Relaxed structures: NiSe

Sheets with different numbers of (0001) layers were taken from layered NiSe, stacked as in the bulk. Each sheet stands free in vacuum, and its atoms and in-plane lattice relaxed.

NiSe (R-3m), relaxed in rVV10 (our DFT code):
{"group": "R-3m", "cell": {"a": 3.738, "c": 18.48}, "sites": [["Ni", "6c", 0, 0, 0.127], ["Se", "6c", 0, 0, 0.2568]]}

NiSe (R-3m), relaxed in LDA (CP2K):
{"group": "R-3m", "cell": {"a": 3.584, "c": 17.861}, "sites": [["Ni", "6c", 0, 0, 0.1278], ["Se", "6c", 0, 0, 0.2595]]}

A sheet of NiSe (R-3m), 1 layer, relaxed in r2SCAN+D3(BJ) (our DFT code):
4
Lattice="3.6969 0 0 -1.8484 3.2016 0 0 0 16.3144" pbc="T T F"
Se 1.848 1.067 6.561
Ni 0 0 7.43
Ni 1.848 1.067 8.885
Se 0 0 9.754

A sheet of NiSe (R-3m), 1 layer, relaxed in rVV10 (our DFT code):
4
Lattice="3.7727 0 0 -1.8864 3.2673 0 0 0 16.3144" pbc="T T F"
Se 1.886 1.089 6.529
Ni 0 0 7.417
Ni 1.886 1.089 8.897
Se 0 0 9.786

A sheet of NiSe (R-3m), 1 layer, relaxed in LDA (CP2K):
4
Lattice="3.6251 0 0 -1.8126 3.1394 0 0 0 16.3144" pbc="T T F"
Se 1.813 1.046 6.541
Ni 0 0 7.456
Ni 1.813 1.046 8.859
Se 0 0 9.773

A sheet of NiSe (R-3m), 2 layers, relaxed in r2SCAN+D3(BJ) (our DFT code):
8
Lattice="3.6895 0 0 -1.8447 3.1952 0 0 0 22.4672" pbc="T T F"
Se 1.845 1.065 6.624
Ni 0 0 7.492
Ni 1.845 1.065 8.949
Se 0 0 9.825
Se 0 2.13 12.642
Ni 1.845 1.065 13.519
Ni 0 2.13 14.975
Se 1.845 1.065 15.843

A sheet of NiSe (R-3m), 2 layers, relaxed in rVV10 (our DFT code):
8
Lattice="3.7645 0 0 -1.8823 3.2602 0 0 0 22.4672" pbc="T T F"
Se 1.882 1.087 6.54
Ni 0 0 7.43
Ni 1.882 1.087 8.909
Se 0 0 9.815
Se 0 2.173 12.652
Ni 1.882 1.087 13.558
Ni 0 2.173 15.037
Se 1.882 1.087 15.927

A sheet of NiSe (R-3m), 2 layers, relaxed in LDA (CP2K):
8
Lattice="3.6065 0 0 -1.8032 3.1233 0 0 0 22.4672" pbc="T T F"
Se 1.803 1.041 6.662
Ni 0 0 7.59
Ni 1.803 1.041 8.986
Se 0 0 9.932
Se 0 2.082 12.535
Ni 1.803 1.041 13.481
Ni 0 2.082 14.877
Se 1.803 1.041 15.806

A sheet of NiSe (R-3m), 3 layers, relaxed in r2SCAN+D3(BJ) (our DFT code):
12
Lattice="3.6871 0 0 -1.8435 3.1931 0 0 0 28.6199" pbc="T T F"
Se 1.844 1.064 6.688
Ni 0 0 7.558
Ni 1.844 1.064 9.014
Se 0 0 9.891
Se 0 2.129 12.709
Ni 1.844 1.064 13.581
Ni 0 2.129 15.039
Se 1.844 1.064 15.911
Se 0 0 18.729
Ni 0 2.129 19.606
Ni 0 0 21.062
Se 0 2.129 21.932

A sheet of NiSe (R-3m), 3 layers, relaxed in rVV10 (our DFT code):
12
Lattice="3.7613 0 0 -1.8806 3.2574 0 0 0 28.6199" pbc="T T F"
Se 1.881 1.086 6.548
Ni 0 0 7.44
Ni 1.881 1.086 8.919
Se 0 0 9.827
Se 0 2.172 12.668
Ni 1.881 1.086 13.57
Ni 0 2.172 15.05
Se 1.881 1.086 15.952
Se 0 0 18.793
Ni 0 2.172 19.701
Ni 0 0 21.18
Se 0 2.172 22.072

A sheet of NiSe (R-3m), 3 layers, relaxed in LDA (CP2K):
12
Lattice="3.5993 0 0 -1.7997 3.1171 0 0 0 28.6199" pbc="T T F"
Se 1.8 1.039 6.76
Ni 0 0 7.695
Ni 1.8 1.039 9.089
Se 0 0 10.041
Se 0 2.078 12.664
Ni 1.8 1.039 13.614
Ni 0 2.078 15.006
Se 1.8 1.039 15.956
Se 0 0 18.579
Ni 0 2.078 19.531
Ni 0 0 20.925
Se 0 2.078 21.86

A sheet of NiSe (R-3m), 4 layers, relaxed in r2SCAN+D3(BJ) (our DFT code):
16
Lattice="3.6855 0 0 -1.8428 3.1918 0 0 0 34.7727" pbc="T T F"
Se 1.843 1.064 6.752
Ni 0 0 7.623
Ni 1.843 1.064 9.079
Se 0 0 9.957
Se 0 2.128 12.774
Ni 1.843 1.064 13.647
Ni 0 2.128 15.105
Se 1.843 1.064 15.978
Se 0 0 18.795
Ni 0 2.128 19.668
Ni 0 0 21.126
Se 0 2.128 21.998
Se 1.843 1.064 24.815
Ni 0 0 25.694
Ni 1.843 1.064 27.149
Se 0 0 28.021

A sheet of NiSe (R-3m), 4 layers, relaxed in rVV10 (our DFT code):
16
Lattice="3.7594 0 0 -1.8797 3.2557 0 0 0 34.7727" pbc="T T F"
Se 1.88 1.085 6.555
Ni 0 0 7.449
Ni 1.88 1.085 8.927
Se 0 0 9.837
Se 0 2.17 12.677
Ni 1.88 1.085 13.581
Ni 0 2.17 15.06
Se 1.88 1.085 15.964
Se 0 0 18.808
Ni 0 2.17 19.713
Ni 0 0 21.192
Se 0 2.17 22.096
Se 1.88 1.085 24.936
Ni 0 0 25.846
Ni 1.88 1.085 27.323
Se 0 0 28.217

A sheet of NiSe (R-3m), 4 layers, relaxed in LDA (CP2K):
16
Lattice="3.5953 0 0 -1.7977 3.1136 0 0 0 34.7727" pbc="T T F"
Se 1.798 1.038 6.856
Ni 0 0 7.794
Ni 1.798 1.038 9.187
Se 0 0 10.143
Se 0 2.076 12.766
Ni 1.798 1.038 13.72
Ni 0 2.076 15.111
Se 1.798 1.038 16.065
Se 0 0 18.708
Ni 0 2.076 19.661
Ni 0 0 21.053
Se 0 2.076 22.006
Se 1.798 1.038 24.63
Ni 0 0 25.586
Ni 1.798 1.038 26.979
Se 0 0 27.917
